Orthorhombic SnSi5 from first principles

SnSi5 was modelled from GeSi5 (Amm2; itself made from Si by substitution) by replacing Ge by Sn.

Method
We optimised the atoms and lattice with plane-wave PBE, keeping the symmetry. For comparison we relaxed it with the machine-learned potential PET-MAD-S 1.6.

Computing times, on virtual CPUs of a shared Intel Xeon (Granite Rapids) server
Method | k-points | One run
PBE | 6×4×6 | 1.9 min on 1 CPU
r2SCAN | 6×4×6 | 56 s on 1 CPU
PET-MAD-S 1.6 | n/a | under 1 s on 1 CPU
One run is the wall time to compute the 12-atom cell from scratch, at fixed geometry with those k-points, plus any analysis of its bands, orbitals and charges, which differs between methods.

Structure
The crystal is orthorhombic (Amm2). Its primitive cell in POSCAR format:
SnSi5
1.0
0 -3.9767 0
6.5586 0 0
0 1.9884 10.4105
Si Sn
10 2
Direct
0.9 0.8179 0.7999
0.4488 0.3152 0.8976
0.9 0.1821 0.7999
0.4488 0.6848 0.8976
0.2104 0.822 0.4209
0.2104 0.178 0.4209
0.5554 0.8138 0.1108
0.1061 0.3159 0.2121
0.5554 0.1862 0.1108
0.1061 0.6841 0.2121
0.7794 0.2892 0.5587
0.7794 0.7108 0.5587

Stability
At 0 K, PBE finds no imaginary vibration at the zone centre. In PBE it is unstable against its elements.

Properties
Property | PBE | PET-MAD-S 1.6
Formation energy (eV/atom) | 0.100 | 0.101
Volume per atom (Å³) | 22.63 | 22.32
Bulk modulus (GPa) | 75 | 77
Shear modulus (GPa) | 46 | 47
Highest TO phonon at Γ (cm⁻¹) | 485 | 502

It has no band gap in PBE.